ScIr2RhB2 (Cmmm)

The starting structure is a calculated one, made by putting other elements into a structure from the Materials Project or the Crystallography Open Database and relaxing it with the learned potential PET-OMat.

r2SCAN: meta-GGA DFT (our DFT code), gave the structure
HSE06: hybrid DFT (our DFT code), relaxed for itself
PBEsol: plane-wave DFT (our DFT code), relaxed for itself
PET-OMat-S: machine-learned potential, relaxed for itself

Computing times, on virtual CPUs of a shared AMD EPYC server
Method | k-points | One run
r2SCAN (our DFT code) | 8×8×12 | 52 s on 1 CPU
r2SCAN (GPAW) | 8×8×12 | not given
PBEsol (our DFT code) | 8×8×12 | 31 s on 1 CPU
MS0 (VASP) | 8×8×12 | not given
r2SCAN+D3(BJ)-ATM (our DFT code) | 8×8×12 | 29 s on 1 CPU
HSE06 (our DFT code) | 7×7×10 | 38 s on 4 CPUs
PET-OMat-S | n/a | under 1 s on 1 CPU
One run is the wall time to compute the 6-atom cell from scratch, at fixed geometry with those k-points, plus any analysis of its bands, orbitals and charges, which differs between methods.

HSE06 tends to make a metal's bands too wide and its moments too large, so a GGA is often nearer to measurement. The density of states is a broadened average over interpolated bands, and can be 20% or more from the value at the Fermi level itself.

Property | r2SCAN | HSE06 | PBEsol | PET-OMat-S
Formation energy (eV/atom) | −0.701 | −0.822 | −0.651 | −0.649
Volume per atom (Å³) | 12.76 | 12.61 | 12.61 | 12.95
Bulk modulus (GPa) | n/a | n/a | 262 | 243
Density of states at E_F (states/eV per atom) | 0.36 | 0.24 | 0.42 | n/a
Shear modulus (GPa) | n/a | n/a | 117 | 118
Debye temperature from elasticity (K) | n/a | n/a | 444 | 447
Highest phonon at Γ (cm⁻¹) | n/a | 688 | 689 | 663

It has no band gap in r2SCAN. It has none in HSE06 either.

At 0 K, PBEsol finds it unstable, with imaginary vibration at the zone centre (down to 55i cm⁻¹).

The crystal is orthorhombic (Cmmm). Its primitive cell in POSCAR format:
ScIr2RhB2
1.0
2.706 -4.6478 0
2.706 4.6478 0
0 0 3.0431
B Sc Rh Ir
2 1 1 2
Direct
0.666 0.334 0
0.334 0.666 0
0 0 0
0.5 0.5 0.5
0 0.5 0.5
0.5 0 0.5